Relaxed structures: Cd2Zn4S5Se

In Cd2Zn4S5Se, one Cd atom in 4 (next to 3 S and 1 Se) was replaced by Al or Ga. All runs used one cell of 24 atoms, in which the atoms and the lattice relaxed.

Cd2Zn4S5Se (Pm), relaxed in r2SCAN+D3(BJ):
{"group": "Pm", "cell": {"a": 6.861, "b": 3.919, "c": 9.608, "beta": 90.22}, "sites": [["Cd", "1a", 0.0011, 0, 0.9883], ["Cd", "1b", 0.8267, 0.5, 0.3354], ["S", "1a", 0.0188, 0, 0.2497], ["S", "1a", 0.3377, 0, 0.5766], ["S", "1a", 0.6455, 0, 0.9234], ["S", "1b", 0.1908, 0.5, 0.8996], ["S", "1b", 0.4817, 0.5, 0.2458], ["Se", "1b", 0.8328, 0.5, 0.6065], ["Zn", "1a", 0.336, 0, 0.3317], ["Zn", "1a", 0.6487, 0, 0.6805], ["Zn", "1b", 0.1849, 0.5, 0.6592], ["Zn", "1b", 0.4952, 0.5, 0.0032]]}

Al substituting for Cd (next to 3 S and 1 Se) in Cd2Zn4S5Se (Pm), 1 in 4, relaxed in r2SCAN:
24
Lattice="0 7.8881 0 -6.8951 -3.944 -0.0062 0.0089 -3.944 9.6134" pbc="T T T"
Zn -3.438 1.972 0.006
Cd -0.015 0.012 0.081
Cd -0.015 3.932 0.081
S -2.442 -0.018 0.778
S -2.442 3.962 0.778
S -5.597 -1.972 0.937
S -5.596 1.972 0.902
Zn -2.419 -0.002 3.118
Zn -2.419 3.946 3.118
Zn -5.614 1.972 3.248
Zn -5.619 -1.972 3.252
Se -1.143 1.972 3.787
S -4.575 -3.944 4.046
Se -1.144 -1.972 3.99
S -4.575 0 4.046
Zn -4.555 -3.961 6.394
Al -1.152 -1.972 6.434
Zn -4.555 0.017 6.394
Cd -1.212 1.972 6.394
S -6.844 -4.083 7.106
S -6.844 0.139 7.106
S -3.379 -1.972 7.188
S -3.581 1.972 7.263
Zn -3.477 -5.916 9.607

Al substituting for Cd (next to 3 S and 1 Se) in Cd2Zn4S5Se (Pm), 1 in 4, relaxed in PBEsol:
24
Lattice="0 7.8287 0 -6.8502 -3.9144 -0.006 0.0085 -3.9144 9.5505" pbc="T T T"
Zn -3.422 1.957 0.002
Cd -0.016 0.014 0.083
Cd -0.016 3.901 0.083
S -2.423 -0.016 0.77
S -2.423 3.93 0.77
S -5.56 -1.957 0.926
S -5.566 1.957 0.896
Zn -2.404 -0.005 3.098
Zn -2.404 3.92 3.098
Zn -5.579 -1.957 3.231
Zn -5.581 1.957 3.228
Se -1.132 1.957 3.76
S -4.546 -3.915 4.018
Se -1.134 -1.957 3.956
S -4.546 0.001 4.018
Cd -1.203 1.957 6.346
Zn -4.524 -3.93 6.352
Al -1.151 -1.957 6.402
Zn -4.524 0.016 6.352
S -6.79 -4.036 7.072
S -3.384 -1.957 7.148
S -6.79 0.121 7.072
S -3.551 1.957 7.211
Zn -3.449 -5.872 9.539

Al substituting for Cd (next to 3 S and 1 Se) in Cd2Zn4S5Se (Pm), 1 in 4, relaxed in r2SCAN+D3(BJ):
24
Lattice="0 7.8415 0 -6.8625 -3.9207 -0.0077 0.0109 -3.9207 9.5589" pbc="T T T"
Zn -3.421 1.96 0.001
Cd -0.016 0.009 0.08
Cd -0.016 3.912 0.08
S -2.431 -0.018 0.77
S -2.431 3.939 0.77
S -5.571 -1.96 0.931
S -5.565 1.96 0.899
Zn -2.408 -0.004 3.099
Zn -2.408 3.925 3.099
Zn -5.592 -1.96 3.236
Zn -5.586 1.96 3.233
Se -1.136 1.96 3.764
S -4.552 -3.92 4.024
Se -1.136 -1.96 3.963
S -4.552 0 4.024
Zn -4.532 -3.931 6.36
Al -1.144 -1.96 6.398
Zn -4.532 0.011 6.36
Cd -1.207 1.96 6.362
S -6.807 -4.057 7.064
S -3.363 -1.96 7.147
S -6.807 0.136 7.064
S -3.568 1.96 7.219
Zn -3.459 -5.881 9.549

Ga substituting for Cd (next to 3 S and 1 Se) in Cd2Zn4S5Se (Pm), 1 in 4, relaxed in r2SCAN:
24
Lattice="0 7.8494 0 -6.9249 -3.9247 0.0049 -0.0067 -3.9247 9.618" pbc="T T T"
Cd -0.01 0.01 0.079
Cd -0.01 3.914 0.079
S -2.452 -0.001 0.752
S -2.452 3.926 0.752
S -5.604 -1.962 0.945
S -5.639 1.962 0.957
Zn -2.408 -0.011 3.098
Zn -2.408 3.936 3.098
Zn -5.632 -1.962 3.265
Zn -5.648 1.962 3.279
Se -1.132 1.962 3.785
Se -1.135 -1.962 3.905
S -4.569 -3.925 4.06
S -4.569 0.001 4.06
Zn -4.602 -3.934 6.421
Zn -4.602 0.009 6.421
Cd -1.183 1.962 6.398
Ga -1.242 -1.962 6.468
S -6.818 -4.007 7.16
S -6.818 0.082 7.16
S -3.632 -1.962 7.258
S -3.57 1.962 7.251
Zn -3.504 -5.887 9.594
Zn -3.532 -1.962 9.611

Ga substituting for Cd (next to 3 S and 1 Se) in Cd2Zn4S5Se (Pm), 1 in 4, relaxed in PBEsol:
24
Lattice="0 7.8014 0 -6.8686 -3.9007 0.0048 -0.0066 -3.9007 9.5586" pbc="T T T"
Cd -0.013 0.011 0.081
Cd -0.013 3.89 0.081
S -2.432 -0.001 0.75
S -2.432 3.902 0.75
S -5.564 -1.95 0.938
S -5.597 1.95 0.945
Zn -2.395 -0.008 3.081
Zn -2.395 3.909 3.081
Zn -5.589 -1.95 3.245
Zn -5.601 1.95 3.256
Se -1.126 1.95 3.767
Se -1.127 -1.95 3.881
S -4.538 -3.901 4.035
S -4.538 0 4.035
Zn -4.56 -3.912 6.377
Ga -1.225 -1.95 6.422
Zn -4.56 0.012 6.377
Cd -1.176 1.95 6.36
S -6.765 -3.978 7.122
S -6.765 0.077 7.122
S -3.576 -1.95 7.205
S -3.54 1.95 7.207
Zn -3.474 -5.851 9.536
Zn -3.497 -1.95 9.551

Ga substituting for Cd (next to 3 S and 1 Se) in Cd2Zn4S5Se (Pm), 1 in 4, relaxed in r2SCAN+D3(BJ):
24
Lattice="0 7.8046 0 -6.8929 -3.9023 0.0037 -0.0051 -3.9023 9.5635" pbc="T T T"
Cd -0.011 0.01 0.078
Cd -0.011 3.892 0.078
S -2.441 -0.001 0.746
S -2.441 3.903 0.746
S -5.575 -1.951 0.939
S -5.612 1.951 0.954
Zn -2.396 -0.012 3.08
Zn -2.396 3.914 3.08
Zn -5.604 -1.951 3.248
Zn -5.622 1.951 3.264
Se -1.123 1.951 3.76
Se -1.128 -1.951 3.883
S -4.545 -3.903 4.036
S -4.545 0.001 4.036
Zn -4.579 -3.914 6.383
Ga -1.246 -1.951 6.435
Zn -4.579 0.012 6.383
Cd -1.174 1.951 6.362
S -6.785 -3.987 7.117
S -6.785 0.085 7.117
S -3.621 -1.951 7.217
S -3.549 1.951 7.208
Zn -3.485 -5.853 9.538
Zn -3.515 -1.951 9.556
